AuInSn (R-3m)

The starting structure is that of AuIn2 (Fm-3m), with 1/2 of the In replaced by Sn in one ordered arrangement.

PBEsol: plane-wave DFT, gave the structure
SevenNet-l3i5: machine-learned potential, relaxed for itself

Computing times, on virtual CPUs of a shared Intel Xeon (Granite Rapids) server
Method | k-points | One run
PBEsol | 9×9×9 | 90 s on 1 CPU
r2SCAN | 9×9×9 | 1.9 min on 1 CPU
SevenNet-l3i5 | n/a | under 1 s on 1 CPU
One run is the wall time to compute the 6-atom cell from scratch, at fixed geometry with those k-points, plus any analysis of its bands, orbitals and charges, which differs between methods.

The density of states is a broadened average over interpolated bands, and can be 20% or more from the value at the Fermi level itself. PBEsol: This metal's shear constants change too much with the k-mesh or smearing to give.

{"space_group": "R-3m (No. 166, hexagonal axes)", "abc_angstrom": [4.669, 4.669, 22.877], "angles": [90, 90, 120], "sites": [["In", "6c", 0, 0, 0.1265], ["Sn", "6c", 0, 0, 0.3764], ["Au", "6c", 0, 0, 0.2498]]}

Property | PBEsol | SevenNet-l3i5
Formation energy (eV/atom) | −0.211 | −0.188
Volume per atom (Å³) | 24.00 | 25.54
Bulk modulus (GPa) | 75 | 56
Density of states at E_F (states/eV per atom) | 0.36 | n/a
Highest phonon at Γ (cm⁻¹) | 129 | 100

It has no band gap in PBEsol.

At 0 K, PBEsol finds no imaginary vibration at the zone centre.